Relaxed structures: BiNbO4

In BiNbO4, a fraction x of the Bi atoms was replaced by Y. Every composition used one cell of 12 atoms with 2 of these sites, and the atoms and the lattice relaxed.

BiNbO4 (I41/a), relaxed in LDA (SIESTA):
{"group": "I4_1/a", "origin": 2, "cell": {"a": 5.289, "c": 11.059}, "sites": [["Bi", "4b", 0, 0.25, 0.625], ["Nb", "4a", 0, 0.25, 0.125], ["O", "16f", 0.1807, 0.4874, 0.2171]]}

YBiNb2O8 (I-4), relaxed in PBEsol (VASP):
{"group": "I-4", "cell": {"a": 5.239, "c": 11.076}, "sites": [["Bi", "2d", 0, 0.5, 0.75], ["Nb", "2b", 0, 0, 0.5], ["Nb", "2c", 0, 0.5, 0.25], ["O", "8g", 0.1699, 0.2523, 0.1581], ["O", "8g", 0.1819, 0.7546, 0.5876], ["Y", "2a", 0, 0, 0]]}

YBiNb2O8 (I-4), relaxed in r2SCAN (VASP):
{"group": "I-4", "cell": {"a": 5.263, "c": 11.17}, "sites": [["Bi", "2d", 0, 0.5, 0.75], ["Nb", "2b", 0, 0, 0.5], ["Nb", "2c", 0, 0.5, 0.25], ["O", "8g", 0.168, 0.2518, 0.1593], ["O", "8g", 0.1791, 0.7537, 0.5867], ["Y", "2a", 0, 0, 0]]}

YBiNb2O8 (I-4), relaxed in LDA (SIESTA):
{"group": "I-4", "cell": {"a": 5.213, "c": 10.9}, "sites": [["Bi", "2d", 0, 0.5, 0.75], ["Nb", "2b", 0, 0, 0.5], ["Nb", "2c", 0, 0.5, 0.25], ["O", "8g", 0.1756, 0.2557, 0.1549], ["O", "8g", 0.1898, 0.7591, 0.5901], ["Y", "2a", 0, 0, 0]]}

YNbO4 (I41/a), relaxed in HSE06 (VASP):
{"group": "I4_1/a", "origin": 2, "cell": {"a": 5.185, "c": 10.971}, "sites": [["Nb", "4a", 0, 0.25, 0.125], ["O", "16f", 0.1757, 0, 0.214], ["Y", "4b", 0, 0.25, 0.625]]}

YNbO4 (I41/a), relaxed in LDA (SIESTA):
{"group": "I4_1/a", "origin": 2, "cell": {"a": 5.134, "c": 10.712}, "sites": [["Nb", "4b", 0, 0.25, 0.625], ["O", "16f", 0.1867, 0.4969, 0.7185], ["Y", "4a", 0, 0.25, 0.125]]}
